Relaxed structures from a DFT study of Cl on O's site in HfSiO4 (I41/amd)

They can include metastable forms and reference structures, such as a clean host or a free molecule. Learned potentials proposed many of the starting structures, and made any amorphous part.

A periodic cell (ClHf16O63Si16, charge +1), relaxed in r2SCAN:
96
Lattice="6.5812 -6.5812 5.9708 6.5812 6.5812 5.9708 -6.5812 -6.5812 5.9708" pbc="T T T"
O -1.215 -1.772 2.646
O 1.215 -1.764 2.643
Si 0 -1.675 3.725
Hf 3.316 1.649 3.744
O 3.306 -2.866 4.142
O 3.268 -0.429 4.133
O -0.001 -0.402 4.744
O 0.002 -2.861 4.837
Hf -0.001 -4.928 5.25
Si 3.287 -1.645 5.218
O -4.538 -4.92 5.623
O -2.09 -4.941 5.645
O 2.087 -4.941 5.646
O 4.535 -4.912 5.62
O 4.522 1.627 5.638
O 2.083 1.624 5.661
O 2.071 -1.643 6.299
O 4.511 -1.635 6.291
Si -3.319 -4.935 6.712
Si 3.318 -4.934 6.711
Hf 0 -1.654 6.71
Hf 6.582 -1.602 6.679
Si 3.306 1.631 6.726
Hf 6.584 4.641 6.678
O 0 -6.147 7.123
O 0 -3.716 7.139
O 6.586 -3.624 7.095
O 6.582 0.38 7.144
O 6.583 2.728 7.119
Cl 6.553 -6.187 7.277
O -3.363 -6.153 7.796
O 3.364 -6.152 7.794
O -3.302 -3.72 7.793
O 3.301 -3.719 7.793
O 3.312 0.419 7.808
O 3.305 2.851 7.8
Hf -3.297 -8.238 8.206
Hf 3.299 -8.239 8.205
Si 0.001 -4.938 8.204
Hf 3.287 -1.649 8.21
Si 6.581 1.557 8.248
Si 6.582 -4.495 8.417
O -1.222 -8.213 8.6
O 1.223 -8.212 8.6
O 5.364 -1.657 8.634
O 7.8 -1.655 8.634
O -1.215 -1.649 8.616
O 1.216 -1.649 8.616
O -1.216 -4.959 9.279
O 1.218 -4.959 9.279
O 5.363 1.622 9.307
O 7.798 1.622 9.307
O 5.341 -4.719 9.381
O 7.823 -4.73 9.377
Si 0.001 -8.216 9.66
Hf 3.268 -4.932 9.713
Si 0.001 -1.642 9.695
Si 6.582 -1.617 9.713
Hf 3.3 1.642 9.703
Hf 9.862 1.642 9.705
O 3.273 -9.448 10.115
O 3.317 -7.011 10.103
O 3.262 -2.866 10.116
O 9.9 -2.866 10.115
O 3.271 -0.427 10.123
O 9.894 -0.427 10.123
O 0.001 -9.43 10.734
O 0.002 -2.912 10.742
O 0.001 -7.015 10.755
O 6.584 -2.829 10.807
O 0.001 -0.44 10.784
O 6.581 -0.405 10.788
Hf -0.001 -11.46 11.059
Si 3.296 -8.226 11.189
Hf -0.001 -4.992 11.164
Si 9.888 -1.65 11.193
Si 3.277 -1.65 11.193
Hf 6.582 -4.922 11.254
O 2.06 -4.955 11.608
O 4.499 -4.957 11.632
O 2.072 -8.213 12.262
O 4.511 -8.225 12.271
O 2.05 -1.688 12.266
O 11.115 -1.692 12.266
O 4.493 -1.639 12.274
O 8.672 -1.638 12.274
Si 3.276 -4.951 12.696
Hf 6.583 -1.627 12.672
O 6.582 -6.161 13.085
O 6.582 -3.713 13.095
O 3.269 -6.162 13.779
O 3.274 -3.73 13.77
Si 6.582 -4.942 14.149
Hf 3.296 -8.231 14.182
O 5.364 -4.935 15.224
O 7.798 -4.935 15.226

A periodic cell (ClHf16O63Si16, charge -1), relaxed in r2SCAN:
96
Lattice="6.5812 -6.5812 5.9708 6.5812 6.5812 5.9708 -6.5812 -6.5812 5.9708" pbc="T T T"
O -1.224 -1.797 2.658
O 1.226 -1.798 2.659
Si 0.001 -1.725 3.725
Hf 3.251 1.651 3.736
O 3.304 -2.874 4.14
O 3.253 -0.434 4.127
O -0.001 -2.926 4.825
O 0 -0.476 4.777
Hf 0.001 -5.051 5.21
Si 3.28 -1.65 5.205
O -2.081 -4.956 5.645
O 2.082 -4.956 5.645
O -4.509 -4.92 5.616
O 4.51 -4.92 5.617
O 4.507 1.644 5.63
O 2.078 1.616 5.669
O 2.074 -1.657 6.29
O 4.51 -1.625 6.259
Si -3.312 -4.934 6.714
Si 3.313 -4.934 6.715
Hf 0 -1.698 6.699
Hf 6.581 -1.589 6.667
Si 3.3 1.642 6.723
Hf 6.581 4.712 6.655
O 6.583 -3.66 7.009
O 0.001 -6.161 7.111
O 0 -3.738 7.132
O 6.582 0.43 7.063
O 6.583 2.767 7.121
Cl 6.584 -6.182 7.354
O -3.341 -6.15 7.794
O 3.341 -6.15 7.795
O -3.324 -3.712 7.786
O 3.324 -3.712 7.786
O 3.276 0.434 7.8
O 3.297 2.855 7.8
Hf -3.306 -8.235 8.2
Hf 3.306 -8.235 8.2
Si 0 -4.951 8.199
Hf 3.311 -1.624 8.198
Si 6.582 1.563 8.217
O -1.232 -8.213 8.61
O 1.232 -8.213 8.611
Si 6.581 -3.906 8.643
O -1.22 -1.668 8.61
O 1.22 -1.668 8.611
O 5.305 -1.397 8.59
O 7.857 -1.397 8.591
O -1.224 -4.961 9.269
O 1.224 -4.96 9.27
O 5.363 1.594 9.282
O 7.801 1.594 9.283
O 5.36 -4.771 9.39
O 7.802 -4.77 9.391
Si 6.581 -1.859 9.606
Si 0 -8.23 9.657
Hf 3.331 -4.93 9.706
Si 0 -1.651 9.678
Hf 3.289 1.634 9.706
Hf 9.874 1.635 9.707
O 3.279 -9.455 10.111
O 3.328 -7.015 10.098
O 3.315 -2.853 10.107
O 9.849 -2.853 10.107
O 3.237 -0.419 10.134
O 9.926 -0.419 10.134
O -0.001 -9.443 10.717
O 0 -7.018 10.744
O -0.001 -2.908 10.734
O 0 -0.456 10.77
O 6.581 -0.527 10.75
O 6.58 -2.853 11.003
Hf 0 -11.481 11.149
Si 3.302 -8.231 11.176
Hf 0 -4.976 11.154
Si 3.284 -1.646 11.191
Si 9.879 -1.645 11.191
Hf 6.582 -4.97 11.259
O 4.504 -4.964 11.64
O 2.074 -4.938 11.6
O 2.072 -8.206 12.23
O 4.508 -8.238 12.261
O 2.058 -1.711 12.258
O 11.105 -1.71 12.258
O 4.474 -1.623 12.293
O 8.688 -1.623 12.293
Si 3.281 -4.939 12.693
Hf 6.581 -1.655 12.666
O 6.582 -6.196 13.108
O 6.582 -3.749 13.167
O 3.305 -6.147 13.77
O 3.284 -3.727 13.77
Hf 3.27 -8.205 14.169
Si 6.582 -4.983 14.193
O 5.362 -4.974 15.261
O 7.801 -4.974 15.262

A periodic cell (ClHf16O63Si16, atomic moments summing to 0.6 μB), relaxed in r2SCAN:
96
Lattice="6.5812 -6.5812 5.9708 6.5812 6.5812 5.9708 -6.5812 -6.5812 5.9708" pbc="T T T"
O -1.223 -1.786 2.654
O 1.223 -1.782 2.652
Si 0 -1.702 3.72
Hf 3.281 1.646 3.737
O 3.305 -2.87 4.14
O 3.261 -0.434 4.128
O 0.001 -2.893 4.83
O -0.001 -0.448 4.765
Hf 0 -4.98 5.225
Si 3.283 -1.648 5.209
O 2.083 -4.95 5.644
O -4.518 -4.925 5.616
O -2.082 -4.949 5.644
O 4.515 -4.921 5.614
O 4.513 1.635 5.631
O 2.08 1.61 5.669
O 2.073 -1.653 6.294
O 4.508 -1.624 6.273
Hf 6.582 -1.581 6.646
Si -3.314 -4.939 6.711
Si 3.314 -4.938 6.711
Hf 0 -1.679 6.702
Si 3.304 1.632 6.724
Hf 6.583 4.718 6.669
O 6.584 -3.625 7.013
O 0 -6.156 7.112
O 0 -3.73 7.131
O 6.581 0.414 7.106
O 6.582 2.77 7.112
Cl 6.573 -6.169 7.34
O -3.337 -6.153 7.793
O 3.338 -6.153 7.794
O -3.314 -3.717 7.785
O 3.312 -3.718 7.786
O 3.303 0.422 7.804
O 3.298 2.849 7.798
Hf -3.304 -8.237 8.198
Hf 3.304 -8.238 8.199
Si 0 -4.946 8.198
Hf 3.288 -1.642 8.202
Si 6.582 1.583 8.224
O -1.225 -8.21 8.597
O 1.224 -8.21 8.598
Si 6.583 -4.068 8.575
O -1.217 -1.657 8.61
O 1.217 -1.657 8.61
O 5.338 -1.557 8.608
O 7.825 -1.554 8.608
O -1.219 -4.955 9.273
O 1.22 -4.955 9.272
O 5.364 1.615 9.29
O 7.798 1.615 9.291
O 5.345 -4.754 9.391
O 7.818 -4.76 9.39
Si 0 -8.219 9.653
Hf 3.301 -4.935 9.711
Si 6.582 -1.723 9.674
Si 0 -1.646 9.684
Hf 3.293 1.637 9.707
Hf 9.868 1.638 9.704
O 3.275 -9.452 10.111
O 3.322 -7.016 10.098
O 3.282 -2.861 10.109
O 9.879 -2.861 10.109
O 3.262 -0.429 10.122
O 9.903 -0.429 10.123
O -0.001 -9.434 10.715
O 0 -7.008 10.742
O 0.001 -2.899 10.741
O 6.581 -0.465 10.76
O 0 -0.449 10.776
O 6.583 -2.844 10.896
Hf 0 -11.476 11.124
Si 3.298 -8.23 11.18
Hf 0.001 -4.969 11.161
Si 3.282 -1.65 11.19
Si 9.881 -1.65 11.19
Hf 6.581 -4.97 11.256
O 4.501 -4.971 11.641
O 2.068 -4.947 11.602
O 2.073 -8.204 12.242
O 4.509 -8.234 12.264
O 2.059 -1.694 12.262
O 11.104 -1.697 12.262
O 4.489 -1.638 12.275
O 8.675 -1.637 12.276
Si 3.276 -4.949 12.696
Hf 6.581 -1.645 12.667
O 6.582 -6.181 13.1
O 6.582 -3.737 13.123
O 3.279 -6.16 13.775
O 3.282 -3.731 13.768
Hf 3.292 -8.223 14.171
Si 6.581 -4.962 14.174
O 5.363 -4.958 15.246
O 7.799 -4.958 15.246

A periodic cell (ClHf42O167Si42, charge +1), relaxed in r2SCAN:
252
Lattice="-13.1625 0 5.9708 -6.5812 -13.1625 0 3.2906 3.2906 14.927" pbc="T T T"
O -4.512 -8.209 0.33
Si -3.287 -4.945 0.743
O -6.578 -10.167 1.148
Cl -6.603 -12.763 1.29
O -9.801 -12.729 1.825
O -3.292 -6.159 1.826
O -3.285 -3.729 1.826
Si -6.58 -4.894 2.249
Hf -3.287 -1.657 2.242
Si -6.582 -11.074 2.446
O -1.215 -1.773 2.646
O -7.795 -8.201 2.67
O -5.366 -8.201 2.67
O -5.359 -1.633 2.656
O -11.947 -11.526 3.317
O -7.799 -4.913 3.322
O -5.364 -4.914 3.323
O -7.82 -11.293 3.414
O -5.344 -11.301 3.412
Hf -9.869 -4.94 3.73
Hf -3.296 -4.935 3.735
Si -6.58 -1.64 3.73
Hf -9.902 -11.506 3.751
Si -6.581 -8.175 3.756
O -9.875 -7.011 4.148
O -3.292 -7.007 4.147
O -9.87 -2.867 4.141
O -3.299 -2.86 4.146
O -3.265 -0.426 4.137
O -9.894 -9.44 4.151
O -0.002 -0.406 4.749
O -13.167 -9.48 4.806
O -6.58 -9.393 4.848
O -13.164 -7.06 4.801
O -6.583 -6.968 4.829
O -6.585 -2.853 4.814
O -6.586 -0.429 4.814
Hf -13.178 -11.539 5.235
Si -9.878 -8.225 5.231
Hf -13.163 -5.038 5.188
Hf -6.585 -4.914 5.236
Si -9.879 -1.654 5.222
Si -3.288 -1.641 5.224
Hf -6.582 -11.497 5.301
O -17.701 -11.491 5.62
O -15.26 -11.533 5.643
O -11.099 -11.525 5.642
O -11.098 -4.956 5.636
O -8.663 -4.933 5.638
O -4.509 -4.927 5.638
O -2.074 -4.93 5.636
O -8.665 -11.53 5.665
O -15.24 -8.246 6.304
O -11.095 -8.239 6.309
O -8.66 -8.224 6.31
O -4.505 -8.222 6.308
O -11.109 -1.7 6.293
O -8.671 -1.639 6.311
O -4.508 -1.636 6.3
O -2.071 -1.638 6.302
Si -16.486 -11.515 6.714
Si -9.887 -11.522 6.731
Hf -13.165 -8.286 6.719
Hf -6.585 -8.208 6.731
Si -9.879 -4.947 6.717
Si -3.291 -4.929 6.714
Hf -13.159 -1.962 6.676
Hf -6.584 -1.65 6.718
O -13.169 -10.332 7.134
O -6.581 -10.305 7.146
O -13.165 -6.249 7.135
O -6.584 -6.145 7.139
O -13.163 -3.878 7.113
O -6.588 -3.715 7.134
O -6.589 0.411 7.136
O 0.002 0.426 7.133
O -16.469 -10.3 7.796
O -9.881 -10.304 7.806
O -9.876 -6.161 7.798
O -3.291 -6.147 7.789
O -9.88 -3.731 7.799
O -3.29 -3.714 7.795
O -9.945 0.429 7.797
O -3.306 0.426 7.808
Si -13.162 -11.541 8.22
Hf -16.449 -8.226 8.215
Hf -9.876 -8.232 8.216
Hf -3.288 -8.225 8.194
Si -13.164 -5.064 8.234
Si -6.584 -4.931 8.216
Hf -9.874 -1.66 8.214
Hf -3.293 -1.641 8.212
Si 0.002 1.637 8.226
O -14.382 -8.257 8.63
O -11.947 -8.26 8.632
O -7.798 -8.23 8.625
O -5.364 -8.227 8.624
O -11.949 -1.768 8.615
O -7.804 -1.645 8.626
O -5.37 -1.649 8.621
O -1.215 -1.646 8.62
O -14.383 -11.532 9.291
O -11.949 -11.529 9.298
O -14.382 -4.984 9.295
O -11.947 -4.985 9.296
O -7.8 -4.934 9.293
O -5.366 -4.931 9.289
O -1.216 1.637 9.296
O 1.222 1.637 9.295
Hf -16.426 -11.509 9.724
Si -13.164 -8.25 9.709
Si -6.581 -8.228 9.704
Hf -9.868 -4.943 9.705
Hf -3.291 -4.922 9.688
Si -13.163 -1.681 9.7
Si -6.584 -1.648 9.703
Si 0.001 -1.649 9.7
Hf -3.291 1.647 9.708
O -16.436 -9.44 10.124
O -9.866 -9.445 10.123
O -9.87 -7.013 10.118
O -3.29 -6.999 10.09
O -9.866 -2.866 10.119
O -3.291 -2.851 10.112
O -9.898 -0.43 10.108
O -3.289 -0.422 10.116
O -13.165 -9.46 10.793
O -6.578 -9.444 10.786
O -13.164 -7.028 10.785
O -6.583 -7.011 10.783
O -13.161 -2.869 10.809
O -6.584 -2.862 10.783
O -6.583 -0.431 10.784
O 0.006 -0.434 10.782
Si -3.291 -8.221 11.147
Si -16.45 -8.222 11.199
Si -9.872 -8.227 11.198
Hf -13.162 -4.952 11.209
Hf -6.583 -4.933 11.194
Si -9.877 -1.646 11.194
Si -3.291 -1.637 11.194
Hf -6.57 1.637 11.208
Hf 0.005 1.64 11.199
O -17.662 -11.537 11.636
O -15.23 -11.526 11.612
O -11.088 -4.939 11.608
O -8.654 -4.942 11.608
O -4.508 -4.91 11.595
O -2.072 -4.911 11.594
O 2.079 1.632 11.607
O -4.5 1.65 11.613
O -2.065 1.654 11.611
O -4.501 -8.207 12.239
O -15.236 -8.224 12.28
O -11.085 -8.228 12.28
O -8.654 -8.224 12.28
O -11.093 -1.641 12.273
O -8.659 -1.639 12.272
O -4.507 -1.631 12.275
O -2.074 -1.634 12.273
Hf -13.159 -8.236 12.691
Hf -6.596 -8.224 12.682
Si -9.87 -4.939 12.685
Si -3.289 -4.887 12.664
Hf -13.163 -1.659 12.691
Hf -0.004 -1.653 12.682
Hf -6.582 -1.647 12.687
Si -9.858 1.636 12.701
Si -3.281 1.66 12.688
O -13.158 -10.306 13.107
O -6.558 -10.3 13.108
O -13.161 -6.157 13.099
O -6.572 -6.15 13.1
O -13.161 -3.725 13.108
O -6.579 -3.718 13.098
O -6.576 0.426 13.104
O 0.003 0.423 13.097
O -3.29 -6.109 13.734
O -16.443 -10.306 13.771
O -9.861 -10.29 13.77
O -9.867 -6.154 13.767
O -9.871 -3.722 13.762
O -3.288 -3.683 13.758
O -9.855 0.422 13.782
O -3.279 0.446 13.768
Hf -3.292 -8.144 14.034
Hf -9.867 -8.222 14.186
Si -13.161 -4.943 14.183
Si -6.577 -4.932 14.179
Hf -9.869 -1.653 14.178
Hf -3.289 -1.606 14.175
Si -6.574 1.641 14.186
Si 0.013 1.638 14.178
O -14.376 -8.23 14.593
O -11.941 -8.23 14.596
O -7.778 -8.235 14.597
O -5.338 -8.193 14.573
O -7.795 -1.653 14.592
O -11.945 -1.649 14.591
O -5.36 -1.639 14.595
O -1.213 -1.641 14.59
O 1.241 1.59 15.249
O -14.378 -4.943 15.258
O -11.944 -4.944 15.26
O -7.792 -4.937 15.26
O -5.357 -4.917 15.258
O -7.79 1.64 15.266
O -5.357 1.645 15.264
O -1.196 1.657 15.267
Si -13.16 -8.23 15.672
Si -6.553 -8.22 15.668
Hf -9.869 -4.942 15.664
Hf -3.289 -4.831 15.655
Si -6.579 -1.647 15.672
Hf -9.863 1.632 15.676
Hf -3.284 1.663 15.672
O -16.452 -9.45 16.07
O -9.868 -9.44 16.087
O -9.869 -7.012 16.086
O -9.871 -2.876 16.076
O -3.289 -2.816 16.092
O -9.871 -0.442 16.091
O -3.284 -0.398 16.089
O -13.164 -2.866 16.75
O -13.164 -9.445 16.757
O -13.161 -7.015 16.753
O -6.568 -7.006 16.75
O -6.574 -2.863 16.754
O -6.586 -0.432 16.753
Si -9.873 -8.226 17.166
Hf -13.16 -4.939 17.161
Hf -6.584 -4.931 17.169
Si -9.871 -1.665 17.158
Hf -6.577 1.64 17.166
O -11.089 -4.96 17.573
O -8.654 -4.956 17.573
O -8.652 1.631 17.578
O -4.505 1.655 17.58
O -15.243 -8.208 18.21
O -11.089 -8.234 18.248
O -11.086 -1.682 18.241
O -8.657 -1.683 18.241
Si -9.873 -4.98 18.645
Hf -13.151 -8.229 18.651
Si -9.868 1.641 18.656
O -13.173 -6.158 19.07
O -13.16 -3.725 19.068
O -6.6 2.862 19.079
O -9.869 0.372 19.707
O -9.869 2.851 19.732
Si -13.165 -4.939 20.15
O -11.939 -1.667 20.561

A periodic cell (ClHf42O167Si42, charge -1), relaxed in r2SCAN:
252
Lattice="-13.1625 0 5.9708 -6.5812 -13.1625 0 3.2906 3.2906 14.927" pbc="T T T"
O -4.51 -8.2 0.297
Si -3.282 -4.924 0.738
O -6.582 -10.212 1.045
Cl -6.579 -12.745 1.382
O -9.825 -12.726 1.832
O -3.247 -6.134 1.817
O -3.296 -3.713 1.822
Si -6.581 -4.914 2.231
Hf -3.279 -1.644 2.248
O -5.312 -7.951 2.617
O -7.852 -7.947 2.616
Si -6.585 -10.47 2.681
O -1.225 -1.786 2.664
O -5.358 -1.642 2.659
O -11.931 -11.516 3.324
O -7.802 -4.937 3.301
O -5.363 -4.94 3.304
O -7.802 -11.342 3.435
O -5.366 -11.34 3.434
Si -6.583 -8.416 3.647
Hf -9.868 -4.943 3.727
Hf -3.295 -4.938 3.729
Si -6.576 -1.671 3.738
Hf -9.831 -11.5 3.757
O -9.865 -2.869 4.139
O -3.266 -0.43 4.145
O -9.853 -9.423 4.152
O -9.92 -6.992 4.164
O -3.247 -6.989 4.163
O -3.306 -2.868 4.154
O -13.167 -9.471 4.809
O -6.583 -7.089 4.786
O -13.164 -7.043 4.804
O -6.584 -2.893 4.807
O -0.002 -0.451 4.792
O -6.581 -0.449 4.815
O -6.584 -9.42 5.049
Hf -13.165 -11.543 5.232
Si -9.881 -8.213 5.236
Hf -13.159 -5.005 5.205
Hf -6.583 -5.041 5.193
Si -9.872 -1.657 5.222
Si -3.29 -1.646 5.226
Hf -6.585 -11.525 5.309
O -17.669 -11.499 5.608
O -8.659 -4.953 5.629
O -4.509 -4.951 5.631
O -11.094 -4.937 5.642
O -2.071 -4.925 5.644
O -15.247 -11.524 5.654
O -11.097 -11.517 5.651
O -8.666 -11.55 5.695
O -15.237 -8.238 6.297
O -11.106 -8.246 6.309
O -8.688 -8.205 6.341
O -4.479 -8.203 6.339
O -11.093 -1.704 6.295
O -2.077 -1.65 6.311
O -8.663 -1.644 6.306
O -4.508 -1.64 6.303
Si -16.482 -11.511 6.724
Si -9.894 -11.526 6.743
Hf -13.171 -8.274 6.724
Hf -6.584 -8.229 6.718
Si -9.87 -4.945 6.715
Si -3.295 -4.937 6.712
Hf -13.162 -1.863 6.665
Hf -6.586 -1.677 6.708
O -13.171 -10.331 7.136
O -13.164 -6.222 7.136
O -6.585 -6.154 7.117
O -13.166 -3.835 7.113
O -6.588 -3.727 7.127
O -6.591 0.405 7.136
O -6.584 -10.326 7.219
O -0.003 0.395 7.163
O -16.498 -10.289 7.797
O -9.887 -10.311 7.824
O -9.883 -6.156 7.801
O -3.281 -6.148 7.796
O -9.86 -3.731 7.798
O -3.3 -3.72 7.792
O -9.92 0.431 7.801
O -3.319 0.421 7.82
Si -13.182 -11.544 8.219
Hf -16.481 -8.197 8.206
Hf -9.871 -8.231 8.216
Hf -3.293 -8.228 8.208
Si -13.163 -5.022 8.225
Si -6.585 -4.941 8.198
Hf -9.884 -1.653 8.212
Hf -3.298 -1.647 8.211
Si -0.004 1.606 8.253
O -11.945 -8.253 8.635
O -14.381 -8.249 8.626
O -7.806 -8.229 8.646
O -5.356 -8.227 8.645
O -11.938 -1.789 8.634
O -7.809 -1.653 8.623
O -5.371 -1.656 8.622
O -1.221 -1.657 8.628
O -14.401 -11.523 9.292
O -11.964 -11.533 9.299
O -14.376 -4.965 9.298
O -11.944 -4.976 9.293
O -7.797 -4.95 9.286
O -5.368 -4.946 9.277
O -1.224 1.602 9.325
O 1.218 1.603 9.322
Hf -16.501 -11.502 9.725
Si -13.168 -8.244 9.705
Si -6.58 -8.236 9.709
Hf -9.868 -4.942 9.7
Hf -3.292 -4.933 9.686
Si -13.163 -1.69 9.7
Si -6.59 -1.651 9.696
Si -0.002 -1.654 9.702
Hf -3.302 1.644 9.717
O -16.474 -9.423 10.124
O -9.87 -9.448 10.133
O -9.872 -7.012 10.124
O -3.283 -7.004 10.109
O -9.86 -2.872 10.124
O -3.294 -2.857 10.11
O -9.902 -0.434 10.111
O -3.298 -0.427 10.12
O -13.164 -9.456 10.79
O -6.581 -9.453 10.791
O -13.161 -7.026 10.786
O -6.581 -7.017 10.788
O -13.161 -2.887 10.809
O -6.588 -2.866 10.775
O -6.591 -0.435 10.778
O 0.003 -0.444 10.79
Si -16.448 -8.21 11.205
Si -9.868 -8.227 11.204
Si -3.287 -8.222 11.183
Hf -13.164 -4.952 11.205
Hf -6.583 -4.941 11.183
Si -9.879 -1.648 11.193
Si -3.295 -1.644 11.193
Hf -6.594 1.64 11.194
Hf -0.001 1.637 11.209
O -15.237 -11.515 11.62
O -11.088 -4.942 11.611
O -8.656 -4.943 11.605
O -4.51 -4.908 11.582
O -2.071 -4.907 11.585
O -4.514 1.65 11.615
O 2.077 1.635 11.615
O -2.078 1.653 11.622
O -17.667 -11.554 11.663
O -15.224 -8.235 12.28
O -11.084 -8.225 12.283
O -8.652 -8.224 12.286
O -4.505 -8.215 12.258
O -11.09 -1.652 12.28
O -8.661 -1.637 12.269
O -4.512 -1.634 12.27
O -2.076 -1.637 12.269
Hf -13.159 -8.236 12.691
Hf -6.578 -8.225 12.692
Si -9.87 -4.939 12.687
Si -3.291 -4.9 12.655
Hf -13.166 -1.664 12.684
Hf -0.002 -1.652 12.682
Hf -6.588 -1.646 12.679
Si -9.859 1.635 12.713
Si -3.296 1.662 12.692
O -13.16 -10.304 13.107
O -6.574 -10.302 13.11
O -13.156 -6.161 13.103
O -6.585 -6.146 13.089
O -13.156 -3.73 13.111
O -6.594 -3.714 13.085
O -6.584 0.429 13.101
O -0.007 0.427 13.098
O -3.29 -6.118 13.709
O -3.292 -3.685 13.737
O -16.445 -10.31 13.789
O -9.873 -10.287 13.773
O -9.868 -6.154 13.769
O -9.869 -3.722 13.763
O -9.851 0.42 13.792
O -3.292 0.447 13.77
Hf -3.288 -8.157 14.134
Hf -9.861 -8.221 14.193
Si -13.156 -4.947 14.184
Si -6.588 -4.928 14.167
Hf -9.875 -1.652 14.181
Hf -3.292 -1.61 14.173
Si -6.578 1.643 14.184
Si 0 1.64 14.182
O -14.373 -8.232 14.597
O -11.938 -8.23 14.6
O -7.785 -8.222 14.613
O -5.362 -8.207 14.566
O -11.946 -1.657 14.598
O -7.803 -1.639 14.582
O -5.373 -1.63 14.585
O -1.208 -1.632 14.584
O -5.362 -4.906 15.224
O -14.376 -4.945 15.255
O -11.94 -4.946 15.261
O -7.798 -4.933 15.251
O -7.792 1.643 15.266
O -5.36 1.65 15.261
O 1.221 1.593 15.252
O -1.212 1.661 15.264
Hf -3.291 -4.829 15.64
Si -13.158 -8.231 15.675
Si -6.549 -8.214 15.681
Hf -9.86 -4.942 15.676
Si -6.591 -1.63 15.664
Hf -9.868 1.638 15.686
Hf -3.285 1.662 15.682
O -3.29 -2.78 16.02
O -16.448 -9.447 16.09
O -9.865 -9.438 16.095
O -9.868 -7.012 16.094
O -9.868 -2.871 16.08
O -9.868 -0.439 16.095
O -3.287 -0.389 16.095
O -13.164 -2.872 16.749
O -6.623 -2.838 16.746
O -6.585 -0.417 16.745
O -13.158 -9.446 16.757
O -13.156 -7.014 16.752
O -6.536 -6.992 16.754
Si -9.858 -8.226 17.179
Hf -13.158 -4.942 17.16
Hf -6.551 -4.903 17.161
Si -9.87 -1.661 17.164
Hf -6.575 1.645 17.169
O -11.086 -4.953 17.576
O -8.654 -4.95 17.574
O -8.652 1.634 17.578
O -4.503 1.648 17.583
O -15.232 -8.216 18.229
O -11.089 -1.676 18.239
O -8.659 -1.665 18.248
O -11.083 -8.238 18.253
Hf -13.159 -8.229 18.664
Si -9.867 -4.968 18.651
Si -9.867 1.646 18.659
O -13.156 -6.152 19.06
O -13.15 -3.72 19.059
O -6.588 2.857 19.077
O -9.869 0.386 19.708
O -9.866 2.85 19.737
Si -13.155 -4.936 20.14
O -11.939 -1.645 20.553
